Relaxed structures: Ti2GaN

In Ti2GaN, one Ga atom in 8 was replaced by V, Cr or Ru. All runs used one cell of 32 atoms, in which the atoms and the lattice relaxed.

V substituting for Ga in Ti2GaN (P63/mmc), 1 in 8, spin-polarized, relaxed in r2SCAN:
{"group": "P-6m2", "cell": {"a": 5.977, "c": 13.361}, "sites": [["Ga", "1f", "2/3", "1/3", 0.5], ["Ga", "3j", 0.0052, 0.5026, 0], ["Ga", "3k", 0.1673, 0.3347, 0.5], ["N", "2h", "1/3", "2/3", 0.2518], ["N", "6n", 0.3345, 0.1673, 0.2516], ["Ti", "2g", 0, 0, 0.3387], ["Ti", "2i", "2/3", "1/3", 0.1628], ["Ti", "6n", 0.1653, 0.3306, 0.1654], ["Ti", "6n", 0.5004, 0.0008, 0.3378], ["V", "1a", 0, 0, 0]]}

V substituting for Ga in Ti2GaN (P63/mmc), 1 in 8, spin-polarized, relaxed in PBEsol:
{"group": "P-6m2", "cell": {"a": 5.93, "c": 13.264}, "sites": [["Ga", "1f", "2/3", "1/3", 0.5], ["Ga", "3j", 0.0051, 0.5026, 0], ["Ga", "3k", 0.1672, 0.3344, 0.5], ["N", "2h", "1/3", "2/3", 0.2512], ["N", "6n", 0.3344, 0.1672, 0.2509], ["Ti", "2g", 0, 0, 0.3378], ["Ti", "2i", "2/3", "1/3", 0.1625], ["Ti", "6n", 0.1649, 0.3299, 0.1642], ["Ti", "6n", 0.5004, 0.0008, 0.3369], ["V", "1a", 0, 0, 0]]}

Cr substituting for Ga in Ti2GaN (P63/mmc), 1 in 8, spin-polarized, relaxed in r2SCAN:
{"group": "P-6m2", "cell": {"a": 5.981, "c": 13.364}, "sites": [["Cr", "1a", 0, 0, 0], ["Ga", "1f", "2/3", "1/3", 0.5], ["Ga", "3j", 0.0019, 0.5009, 0], ["Ga", "3k", 0.167, 0.334, 0.5], ["N", "2h", "1/3", "2/3", 0.2513], ["N", "6n", 0.3347, 0.1673, 0.2516], ["Ti", "2g", 0, 0, 0.3382], ["Ti", "2i", "2/3", "1/3", 0.1633], ["Ti", "6n", 0.1659, 0.3318, 0.1659], ["Ti", "6n", 0.5002, 0.0004, 0.3381]]}

Cr substituting for Ga in Ti2GaN (P63/mmc), 1 in 8, spin-polarized, relaxed in PBEsol:
{"group": "P-6m2", "cell": {"a": 5.939, "c": 13.251}, "sites": [["Cr", "1a", 0, 0, 0], ["Ga", "1f", "2/3", "1/3", 0.5], ["Ga", "3j", 0.0015, 0.5008, 0], ["Ga", "3k", 0.1672, 0.3345, 0.5], ["N", "2h", "1/3", "2/3", 0.2506], ["N", "6n", 0.3345, 0.1672, 0.251], ["Ti", "2g", 0, 0, 0.3375], ["Ti", "2i", "2/3", "1/3", 0.1635], ["Ti", "6n", 0.1654, 0.3307, 0.1648], ["Ti", "6n", 0.5002, 0.0004, 0.3371]]}

Cr substituting for Ga in Ti2GaN (P63/mmc), 1 in 8, spin-polarized, relaxed in HSE06:
{"group": "P-6m2", "cell": {"a": 5.952, "c": 13.382}, "sites": [["Cr", "1a", 0, 0, 0], ["Ga", "1f", "2/3", "1/3", 0.5], ["Ga", "3j", 0.0011, 0.5006, 0], ["Ga", "3k", 0.1669, 0.3337, 0.5], ["N", "2h", "1/3", "2/3", 0.2515], ["N", "6n", 0.3348, 0.1674, 0.2518], ["Ti", "2g", 0, 0, 0.3376], ["Ti", "2i", "2/3", "1/3", 0.1645], ["Ti", "6n", 0.1662, 0.3325, 0.1672], ["Ti", "6n", 0.5002, 0.0003, 0.3379]]}

Cr substituting for Ga in Ti2GaN (P63/mmc), 1 in 8, spin-polarized, relaxed in HSE12s:
{"group": "P-6m2", "cell": {"a": 5.939, "c": 13.382}, "sites": [["Cr", "1a", 0, 0, 0], ["Ga", "1f", "2/3", "1/3", 0.5], ["Ga", "3j", 0.0014, 0.5007, 0], ["Ga", "3k", 0.1668, 0.3336, 0.5], ["N", "2h", "1/3", "2/3", 0.2515], ["N", "6n", 0.3348, 0.1674, 0.2519], ["Ti", "2g", 0, 0, 0.3375], ["Ti", "2i", "2/3", "1/3", 0.1648], ["Ti", "6n", 0.1663, 0.3326, 0.1676], ["Ti", "6n", 0.5002, 0.0004, 0.3378]]}

Ru substituting for Ga in Ti2GaN (P63/mmc), 1 in 8, relaxed in r2SCAN:
{"group": "P-6m2", "cell": {"a": 5.987, "c": 13.221}, "sites": [["Ga", "1f", "2/3", "1/3", 0.5], ["Ga", "3j", 0.5026, 0.0052, 0], ["Ga", "3k", 0.1673, 0.3347, 0.5], ["N", "2h", "1/3", "2/3", 0.2489], ["N", "6n", 0.3345, 0.1672, 0.2494], ["Ru", "1a", 0, 0, 0], ["Ti", "2g", 0, 0, 0.3367], ["Ti", "2i", "2/3", "1/3", 0.164], ["Ti", "6n", 0.0001, 0.5, 0.3364], ["Ti", "6n", 0.164, 0.328, 0.1613]]}

Ru substituting for Ga in Ti2GaN (P63/mmc), 1 in 8, relaxed in PBEsol:
{"group": "P-6m2", "cell": {"a": 5.948, "c": 13.149}, "sites": [["Ga", "1f", "2/3", "1/3", 0.5], ["Ga", "3j", 0.5024, 0.0048, 0], ["Ga", "3k", 0.1674, 0.3348, 0.5], ["N", "2h", "1/3", "2/3", 0.2488], ["N", "6n", 0.3342, 0.1671, 0.2494], ["Ru", "1a", 0, 0, 0], ["Ti", "2g", 0, 0, 0.3363], ["Ti", "2i", "2/3", "1/3", 0.1644], ["Ti", "6n", 0, 0.5, 0.3359], ["Ti", "6n", 0.1641, 0.3281, 0.1616]]}

Ru substituting for Ga in Ti2GaN (P63/mmc), 1 in 8, relaxed in HSE06:
{"group": "P-6m2", "cell": {"a": 5.957, "c": 13.209}, "sites": [["Ga", "1f", "2/3", "1/3", 0.5], ["Ga", "3j", 0.5026, 0.0052, 0], ["Ga", "3k", 0.1675, 0.3349, 0.5], ["N", "2h", "1/3", "2/3", 0.2486], ["N", "6n", 0.3348, 0.1674, 0.2492], ["Ru", "1a", 0, 0, 0], ["Ti", "2g", 0, 0, 0.3359], ["Ti", "2i", "2/3", "1/3", 0.1648], ["Ti", "6n", 0.1638, 0.3277, 0.1618], ["Ti", "6n", 0.5, 0, 0.336]]}
